Relaxed structures: Bi2Sb2S3Te3

In Bi2Sb2S3Te3, every Bi atom was replaced by Sc, As or In. Each began in the structure of Bi2Sb2S3Te3, and the atoms and the lattice relaxed within its symmetry.

Bi2Sb2S3Te3 (P2/m), relaxed in rev-vdW-DF2 (VASP):
{"group": "P2/m", "cell": {"a": 7.082, "b": 4.169, "c": 10.183, "beta": 98.62}, "sites": [["Bi", "2n", 0.1074, 0.5, 0.8174], ["S", "1a", 0, 0, 0], ["S", "2m", 0.2532, 0, 0.6772], ["Sb", "2m", 0.3926, 0, 0.2079], ["Te", "1e", 0.5, 0.5, 0], ["Te", "2n", 0.2692, 0.5, 0.3883]]}

Bi2Sb2S3Te3 (P2/m), relaxed in BEEF-vdW (VASP):
{"group": "P2/m", "cell": {"a": 7.203, "b": 4.215, "c": 10.774, "beta": 97.87}, "sites": [["Bi", "2n", 0.1113, 0.5, 0.8262], ["S", "1a", 0, 0, 0], ["S", "2m", 0.2594, 0, 0.6931], ["Sb", "2m", 0.3958, 0, 0.2008], ["Te", "1e", 0.5, 0.5, 0], ["Te", "2n", 0.2627, 0.5, 0.3675]]}

Sc2Sb2S3Te3 (P2/m), relaxed in rev-vdW-DF2 (VASP):
{"group": "P2/m", "cell": {"a": 6.869, "b": 3.937, "c": 10.09, "beta": 98.69}, "sites": [["S", "1a", 0, 0, 0], ["S", "2m", 0.234, 0, 0.7024], ["Sb", "2m", 0.3896, 0, 0.2149], ["Sc", "2n", 0.1186, 0.5, 0.8344], ["Te", "1e", 0.5, 0.5, 0], ["Te", "2n", 0.2305, 0.5, 0.3824]]}

Sc2Sb2S3Te3 (P2/m), relaxed in BEEF-vdW (VASP):
{"group": "P2/m", "cell": {"a": 6.978, "b": 3.993, "c": 10.649, "beta": 97.91}, "sites": [["S", "1a", 0, 0, 0], ["S", "2m", 0.2424, 0, 0.7174], ["Sb", "2m", 0.3886, 0, 0.2047], ["Sc", "2n", 0.1242, 0.5, 0.8407], ["Te", "1e", 0.5, 0.5, 0], ["Te", "2n", 0.2261, 0.5, 0.3618]]}

As2Sb2S3Te3 (P2/m), unstable to distortion according to a learned potential, relaxed in rev-vdW-DF2 (VASP):
{"group": "P2/m", "cell": {"a": 6.771, "b": 3.986, "c": 9.853, "beta": 101.1}, "sites": [["As", "2n", 0.1121, 0.5, 0.8182], ["S", "1a", 0, 0, 0], ["S", "2m", 0.2221, 0, 0.6875], ["Sb", "2m", 0.3799, 0, 0.2053], ["Te", "1e", 0.5, 0.5, 0], ["Te", "2n", 0.2527, 0.5, 0.3945]]}

As2Sb2S3Te3 (P2/m), unstable to distortion according to a learned potential, relaxed in BEEF-vdW (VASP):
{"group": "P2/m", "cell": {"a": 6.89, "b": 4.022, "c": 10.319, "beta": 101.16}, "sites": [["As", "2n", 0.1188, 0.5, 0.8194], ["S", "1a", 0, 0, 0], ["S", "2m", 0.2298, 0, 0.6986], ["Sb", "2m", 0.3741, 0, 0.1951], ["Te", "1e", 0.5, 0.5, 0], ["Te", "2n", 0.249, 0.5, 0.3761]]}

In2Sb2S3Te3 (P2/m), relaxed in rev-vdW-DF2 (VASP):
{"group": "P2/m", "cell": {"a": 6.884, "b": 4.076, "c": 9.955, "beta": 100.31}, "sites": [["In", "2n", 0.1066, 0.5, 0.8166], ["S", "1a", 0, 0, 0], ["S", "2m", 0.2397, 0, 0.6809], ["Sb", "2m", 0.3936, 0, 0.2077], ["Te", "1e", 0.5, 0.5, 0], ["Te", "2n", 0.2576, 0.5, 0.3871]]}

In2Sb2S3Te3 (P2/m), relaxed in BEEF-vdW (VASP):
{"group": "P2/m", "cell": {"a": 7.0, "b": 4.126, "c": 10.39, "beta": 100.16}, "sites": [["In", "2n", 0.1075, 0.5, 0.8219], ["S", "1a", 0, 0, 0], ["S", "2m", 0.243, 0, 0.6922], ["Sb", "2m", 0.3984, 0, 0.202], ["Te", "1e", 0.5, 0.5, 0], ["Te", "2n", 0.2573, 0.5, 0.3713]]}

In2Sb2S3Te3 (P2/m), held on the lattice of Bi2Sb2S3Te3, relaxed in r2SCAN+D3(BJ) (VASP):
{"group": "P2/m", "cell": {"a": 7.044, "b": 4.142, "c": 10.302, "beta": 97.65}, "sites": [["In", "2n", 0.1234, 0.5, 0.8246], ["S", "1a", 0, 0, 0], ["S", "2m", 0.267, 0, 0.7019], ["Sb", "2m", 0.3818, 0, 0.1948], ["Te", "1e", 0.5, 0.5, 0], ["Te", "2n", 0.2275, 0.5, 0.3598]]}

In2Sb2S3Te3 (P2/m), held on the lattice of Bi2Sb2S3Te3, relaxed in rev-vdW-DF2 (VASP):
{"group": "P2/m", "cell": {"a": 7.083, "b": 4.168, "c": 10.194, "beta": 98.56}, "sites": [["In", "2n", 0.1193, 0.5, 0.8199], ["S", "1a", 0, 0, 0], ["S", "2m", 0.2608, 0, 0.6938], ["Sb", "2m", 0.3832, 0, 0.1985], ["Te", "1e", 0.5, 0.5, 0], ["Te", "2n", 0.2373, 0.5, 0.3699]]}

In2Sb2S3Te3 (P2/m), held on the lattice of Bi2Sb2S3Te3, relaxed in BEEF-vdW (VASP):
{"group": "P2/m", "cell": {"a": 7.204, "b": 4.213, "c": 10.783, "beta": 97.76}, "sites": [["In", "2n", 0.1233, 0.5, 0.8291], ["S", "1a", 0, 0, 0], ["S", "2m", 0.2695, 0, 0.71], ["Sb", "2m", 0.3843, 0, 0.1895], ["Te", "1e", 0.5, 0.5, 0], ["Te", "2n", 0.229, 0.5, 0.3481]]}
